Relaxed structures: Pt2In3

In Pt2In3, one Pt atom in 12 was replaced by Ga, Ge or As. All runs used one cell of 30 atoms, in which the atoms and the lattice relaxed.

Ga substituting for Pt in Pt2In3 (P-3m1), 1 in 12, relaxed in r2SCAN:
{"group": "P31m", "cell": {"a": 7.971, "c": 11.096}, "sites": [["Ga", "1a", 0, 0, 0.9337], ["In", "1a", 0, 0, 0.1884], ["In", "1a", 0, 0, 0.678], ["In", "2b", "1/3", "2/3", 0.1716], ["In", "2b", "1/3", "2/3", 0.6684], ["In", "3c", 0, 0.3336, 0.3249], ["In", "3c", 0, 0.3481, 0.8228], ["In", "3c", 0, 0.6484, 0.009], ["In", "3c", 0, 0.6643, 0.4987], ["Pt", "1a", 0, 0, 0.4264], ["Pt", "2b", "1/3", "2/3", 0.4141], ["Pt", "2b", "1/3", "2/3", 0.9146], ["Pt", "3c", 0, 0.3082, 0.075], ["Pt", "3c", 0, 0.3287, 0.5816]]}

Ga substituting for Pt in Pt2In3 (P-3m1), 1 in 12, relaxed in PBEsol:
{"group": "P31m", "cell": {"a": 7.932, "c": 11.035}, "sites": [["Ga", "1a", 0, 0, 0.9344], ["In", "1a", 0, 0, 0.189], ["In", "1a", 0, 0, 0.6793], ["In", "2b", "1/3", "2/3", 0.1724], ["In", "2b", "1/3", "2/3", 0.6694], ["In", "3c", 0, 0.3337, 0.3239], ["In", "3c", 0, 0.3477, 0.8219], ["In", "3c", 0, 0.6482, 0.0092], ["In", "3c", 0, 0.6641, 0.4987], ["Pt", "1a", 0, 0, 0.428], ["Pt", "2b", "1/3", "2/3", 0.4159], ["Pt", "2b", "1/3", "2/3", 0.9163], ["Pt", "3c", 0, 0.3079, 0.0734], ["Pt", "3c", 0, 0.3285, 0.58]]}

Ge substituting for Pt in Pt2In3 (P-3m1), 1 in 12, relaxed in r2SCAN:
{"group": "P31m", "cell": {"a": 7.943, "c": 11.222}, "sites": [["Ge", "1a", 0, 0, 0.8995], ["In", "1a", 0, 0, 0.1759], ["In", "1a", 0, 0, 0.6612], ["In", "2b", "1/3", "2/3", 0.1754], ["In", "2b", "1/3", "2/3", 0.672], ["In", "3c", 0, 0.3329, 0.3279], ["In", "3c", 0, 0.351, 0.825], ["In", "3c", 0, 0.6668, 0.0069], ["In", "3c", 0, 0.6668, 0.4988], ["Pt", "1a", 0, 0, 0.4163], ["Pt", "2b", "1/3", "2/3", 0.4172], ["Pt", "2b", "1/3", "2/3", 0.9185], ["Pt", "3c", 0, 0.3332, 0.0855], ["Pt", "3c", 0, 0.3364, 0.583]]}

Ge substituting for Pt in Pt2In3 (P-3m1), 1 in 12, relaxed in PBEsol:
{"group": "P31m", "cell": {"a": 7.917, "c": 11.122}, "sites": [["Ge", "1a", 0, 0, 0.9097], ["In", "1a", 0, 0, 0.1785], ["In", "1a", 0, 0, 0.6661], ["In", "2b", "1/3", "2/3", 0.1755], ["In", "2b", "1/3", "2/3", 0.6718], ["In", "3c", 0, 0.3329, 0.3265], ["In", "3c", 0, 0.3503, 0.8236], ["In", "3c", 0, 0.6627, 0.0075], ["In", "3c", 0, 0.6665, 0.4987], ["Pt", "1a", 0, 0, 0.4195], ["Pt", "2b", "1/3", "2/3", 0.4185], ["Pt", "2b", "1/3", "2/3", 0.9191], ["Pt", "3c", 0, 0.329, 0.0818], ["Pt", "3c", 0, 0.3345, 0.5808]]}

As substituting for Pt in Pt2In3 (P-3m1), 1 in 12, relaxed in r2SCAN:
{"group": "P31m", "cell": {"a": 7.895, "c": 11.404}, "sites": [["As", "1a", 0, 0, 0.8694], ["In", "1a", 0, 0, 0.1725], ["In", "1a", 0, 0, 0.6479], ["In", "2b", "1/3", "2/3", 0.1792], ["In", "2b", "1/3", "2/3", 0.6747], ["In", "3c", 0, 0.3352, 0.3293], ["In", "3c", 0, 0.3539, 0.8261], ["In", "3c", 0, 0.669, 0.4978], ["In", "3c", 0, 0.6751, 0.0096], ["Pt", "1a", 0, 0, 0.4099], ["Pt", "2b", "1/3", "2/3", 0.4198], ["Pt", "2b", "1/3", "2/3", 0.9212], ["Pt", "3c", 0, 0.3406, 0.0906], ["Pt", "3c", 0, 0.3431, 0.5834]]}

As substituting for Pt in Pt2In3 (P-3m1), 1 in 12, relaxed in PBEsol:
{"group": "P31m", "cell": {"a": 7.874, "c": 11.278}, "sites": [["As", "1a", 0, 0, 0.8772], ["In", "1a", 0, 0, 0.1722], ["In", "1a", 0, 0, 0.652], ["In", "2b", "1/3", "2/3", 0.1796], ["In", "2b", "1/3", "2/3", 0.6751], ["In", "3c", 0, 0.3348, 0.3281], ["In", "3c", 0, 0.3539, 0.8254], ["In", "3c", 0, 0.6693, 0.4981], ["In", "3c", 0, 0.6754, 0.0088], ["Pt", "1a", 0, 0, 0.4119], ["Pt", "2b", "1/3", "2/3", 0.4218], ["Pt", "2b", "1/3", "2/3", 0.9228], ["Pt", "3c", 0, 0.3414, 0.0875], ["Pt", "3c", 0, 0.3417, 0.5816]]}

As substituting for Pt in Pt2In3 (P-3m1), 1 in 12, relaxed in r2SCAN+SOC:
{"group": "P31m", "cell": {"a": 7.891, "c": 11.381}, "sites": [["As", "1a", 0, 0, 0.8694], ["In", "1a", 0, 0, 0.1724], ["In", "1a", 0, 0, 0.648], ["In", "2b", "1/3", "2/3", 0.1798], ["In", "2b", "1/3", "2/3", 0.6751], ["In", "3c", 0, 0.3352, 0.3287], ["In", "3c", 0, 0.3544, 0.826], ["In", "3c", 0, 0.6693, 0.4977], ["In", "3c", 0, 0.6759, 0.0098], ["Pt", "1a", 0, 0, 0.4102], ["Pt", "2b", "1/3", "2/3", 0.4208], ["Pt", "2b", "1/3", "2/3", 0.9222], ["Pt", "3c", 0, 0.3414, 0.0897], ["Pt", "3c", 0, 0.3434, 0.5828]]}
